Crystal record: Sm3FeSi2 (Pnma)

The starting structure is that of Pr3NiGe2 (Pnma), with Pr replaced by Sm, Ni replaced by Fe, and Ge replaced by Si.

Method
VASP relaxed the atoms and the lattice in PBE, with PBE PAW potentials (Si, Fe_pv, Sm_3), a 520 eV cutoff, Gaussian smearing of 0.1 eV and 2×6×3 k-points along the computed cell's own vectors. The spins are collinear and spin–orbit coupling is left out, so no moment has an orbital part. An atom's moment is the part within a sphere round it, so the atoms' moments needn't add up to the cell's. In a test, such moments on V to Ni lay typically 0.2 to 0.4 μB from measured ordered moments. In a test, a search of spin orders like the one below ended with antiparallel spins for three in four known antiferromagnets, and with parallel ones for seven in eight ferromagnets.

Computing times, on virtual CPUs of a shared Intel Xeon server
Method | k-points | Work | Runs | Total CPU time
PBE (VASP) | 2×6×3 | 1 cell of 24 atoms, relaxed | 8 | 8.4 h
A total includes any relaxation, mostly from another method's geometry, and further runs for band edges, spin states, other properties or references, whose cells and meshes can differ.

The 4f electrons of Sm are frozen in the core, as in Sm³⁺, so no computed moment includes theirs. By Hund's rules the free ion has 0.71 μB, from spin and orbit together, and a crystal's field can lower that. The PBE formation energy is against the pure elements, each relaxed by the same method, and has no fitted corrections. In a test on known compounds, such values lay typically 0.05 eV per atom from measured enthalpies, and over 0.18 in one case of ten. It doesn't show whether the crystal is stable against other compounds.

Structure
The crystal is orthorhombic (Pnma). Its 24-atom cell in fractional coordinates:
a, b, c = 11.693, 4.167, 11.38 Å; α, β, γ = 90°, 90°, 90°
Si 0.4697 0.25 0.6836
Si 0.5303 0.75 0.3164
Si 0.0303 0.75 0.1836
Si 0.9697 0.25 0.8164
Si 0.301 0.25 0.0109
Si 0.699 0.75 0.9891
Si 0.199 0.75 0.5109
Si 0.801 0.25 0.4891
Fe 0.1284 0.25 0.1339
Fe 0.8716 0.75 0.8661
Fe 0.3716 0.75 0.6339
Fe 0.6284 0.25 0.3661
Sm 0.0571 0.25 0.3748
Sm 0.9429 0.75 0.6252
Sm 0.4429 0.75 0.8748
Sm 0.5571 0.25 0.1252
Sm 0.2159 0.25 0.7023
Sm 0.7841 0.75 0.2977
Sm 0.2841 0.75 0.2023
Sm 0.7159 0.25 0.7977
Sm 0.3806 0.25 0.4412
Sm 0.6194 0.75 0.5588
Sm 0.1194 0.75 0.9412
Sm 0.8806 0.25 0.0588

Spin moments in μB, without the 4f electrons of Sm, in the same order of atoms:
PBE: 0.00 0.00 0.00 0.00 0.00 0.00 0.00 0.00 1.40 −1.40 1.40 −1.40 −0.06 0.06 −0.06 0.06 −0.12 0.12 −0.12 0.12 −0.05 0.05 −0.05 0.05

Results
Property | Method and value
Net spin moment of the 24-atom cell, without the 4f electrons of Sm | PBE gives 0.00 μB
Formation energy | PBE gives −0.536 eV/atom
Volume | PBE gives 23.10 Å³ per atom

In PBE the state given has antiparallel spins that cancel, and no gap or one of under 0.1 eV. Its spins started with sizes of 3 μB on Fe. The crystal was first relaxed from a start with parallel spins, and two other patterns of signs were then tried at that geometry. The lower lay 2 meV per atom of Fe below the first state, so it was relaxed in its turn and is the one given. The first had parallel spins, with a net moment of 3.35 μB for this cell. So small a difference leaves the true order open. The relaxation kept the symmetry of the atoms and their starting spins. Any distortions of under 0.02 Å were then averaged out.